Relaxed structures from a DFT study of interstitial Mo in Dy2O3 (Ia-3)

They can include metastable forms and reference structures, such as a clean host or a free molecule. Learned potentials proposed many of the starting structures, and made any amorphous part.

A periodic cell (Dy32MoO48), relaxed in DD-RSH-CAM:
81
Lattice="0 0 -10.5989 0 10.5989 0 10.5989 0 0" pbc="T T T"
Dy 5.312 5.315 -10.589
Dy 10.588 5.312 -10.58
Dy 5.31 10.586 -10.587
Dy 10.582 10.588 -10.585
O 3.804 1.382 -9.558
O 6.781 3.912 -9.581
O 1.518 6.656 -9.548
O 9.115 9.196 -9.473
O 9.548 1.517 -9.241
O 1.046 3.799 -9.222
O 6.424 6.782 -9.197
O 4.21 9.11 -9.25
O 6.648 1.088 -9.111
O 3.927 4.266 -9.11
O 9.196 6.424 -9.113
O 1.385 9.581 -9.116
Dy 5.281 2.663 -8.295
Dy 0.092 7.935 -8.255
Dy 2.982 0.02 -7.959
Dy 8.256 0.091 -7.961
Mo 7.947 7.95 -7.951
Dy 7.642 5.206 -7.935
Dy 2.315 5.277 -7.937
Dy 0.017 2.634 -7.603
Dy 5.207 7.961 -7.642
O 1.371 1.031 -6.787
O 9.25 4.208 -6.786
O 3.913 6.316 -6.781
O 6.7 9.473 -6.783
O 4.253 1.497 -6.675
O 6.349 3.779 -6.656
O 9.472 9.113 -6.701
O 1.09 6.786 -6.647
O 6.784 6.701 -6.425
O 9.117 1.385 -6.316
O 1.495 3.915 -6.338
O 3.781 9.24 -6.35
Dy 2.65 2.299 -5.294
Dy 7.96 2.982 -5.278
Dy 5.317 5.309 -5.313
Dy 10.586 5.31 -5.311
Dy 2.663 7.602 -5.281
Dy 5.308 10.584 -5.315
Dy 10.584 10.579 -5.309
Dy 7.962 8.254 -5.206
O 6.787 1.371 -4.267
O 3.814 3.929 -4.264
O 1.499 9.221 -4.253
O 9.111 6.647 -4.209
O 1.034 1.484 -3.929
O 9.559 3.803 -3.916
O 4.267 6.786 -3.927
O 6.317 9.116 -3.912
O 3.929 1.034 -3.813
O 6.676 4.252 -3.8
O 1.383 6.338 -3.804
O 9.241 9.547 -3.78
Dy 5.295 2.65 -2.998
Dy 0.021 7.937 -2.983
Dy 2.3 0.003 -2.65
Dy 7.603 0.016 -2.663
Dy 2.998 5.293 -2.648
Dy 8.294 5.281 -2.635
Dy 0.004 2.648 -2.3
Dy 5.278 7.959 -2.316
O 9.222 1.045 -1.498
O 1.369 4.264 -1.484
O 6.656 6.349 -1.518
O 3.916 9.558 -1.494
O 6.339 1.494 -1.382
O 4.264 3.812 -1.369
O 9.58 6.78 -1.386
O 1.031 9.109 -1.371
O 6.786 9.249 -1.088
O 1.485 1.369 -1.034
O 9.11 3.927 -1.031
O 3.8 6.675 -1.045
Dy 7.936 7.641 -0.091
Dy 7.938 2.315 -0.02
Dy 2.648 2.997 -0.003
Dy 2.635 8.294 -0.017

A periodic cell (Dy32MoO48, charge +5, atomic moments summing to 0.9 μB), relaxed in r2SCAN:
81
Lattice="0 0 -10.5989 0 10.5989 0 10.5989 0 0" pbc="T T T"
Dy 7.907 7.588 -10.576
O 3.355 1.345 -9.517
O 6.789 3.955 -9.542
O 1.503 6.698 -9.514
O 9.076 9.172 -9.504
Mo 1.298 1.257 -9.362
O 9.857 1.354 -9.29
O 1.304 9.96 -9.253
O 1.21 3.175 -9.194
O 3.91 4.258 -9.19
O 6.357 6.826 -9.208
O 4.221 9.139 -9.179
O 6.682 1.104 -9.097
O 9.263 6.31 -9.086
Dy 5.324 2.72 -8.244
Dy 10.553 7.886 -8.247
Dy 2.37 5.333 -7.895
Dy 7.585 5.335 -7.929
Dy 8.288 10.579 -7.91
Dy 3.197 10.475 -7.713
Dy 5.354 7.932 -7.574
Dy 10.421 2.794 -7.4
O 1.355 1.087 -7.186
O 3.928 6.327 -6.806
O 6.702 9.576 -6.793
O 4.274 1.463 -6.673
O 6.314 3.819 -6.676
O 9.149 4.369 -6.7
O 1.064 6.802 -6.67
O 9.582 9.126 -6.652
O 1.432 3.93 -6.366
O 9.104 1.408 -6.331
O 6.8 6.7 -6.327
O 3.919 9.157 -6.207
Dy 2.688 2.369 -5.288
Dy 5.321 5.337 -5.283
Dy 10.592 5.355 -5.255
Dy 2.669 7.593 -5.275
Dy 7.959 8.294 -5.282
Dy 10.562 10.598 -5.253
Dy 5.367 0.009 -5.247
Dy 7.908 3.044 -5.247
O 3.793 3.946 -4.292
O 1.526 9.267 -4.291
O 6.798 1.412 -4.249
O 9.113 6.705 -4.223
O 1.083 1.521 -3.912
O 9.559 3.832 -3.899
O 4.275 6.814 -3.916
O 6.386 9.125 -3.911
O 3.929 1.073 -3.808
O 6.684 4.295 -3.81
O 1.389 6.357 -3.798
O 9.268 9.617 -3.757
Dy 5.325 2.685 -3.035
Dy 0.028 7.935 -3.046
Dy 7.557 0.047 -2.695
Dy 8.271 5.339 -2.655
Dy 3.031 5.373 -2.696
Dy 2.348 10.579 -2.708
Dy 10.566 2.72 -2.321
Dy 5.323 7.976 -2.329
O 9.142 1.147 -1.572
O 4.411 3.951 -1.477
O 6.693 6.408 -1.493
O 3.953 9.59 -1.481
O 1.429 4.248 -1.44
O 1.088 9.076 -1.42
O 6.285 1.543 -1.338
O 9.596 6.863 -1.345
O 9.127 3.983 -1.016
O 3.813 6.724 -1.042
O 6.844 9.292 -0.995
O 1.351 1.311 -0.743
Dy 10.177 10.263 -0.411
Dy 2.908 3.165 -0.216
Dy 10.579 5.418 -0.09
Dy 7.886 2.372 -0.036
Dy 5.355 5.386 -0.008
Dy 2.706 8.292 -0.042
Dy 5.349 10.565 -0.008
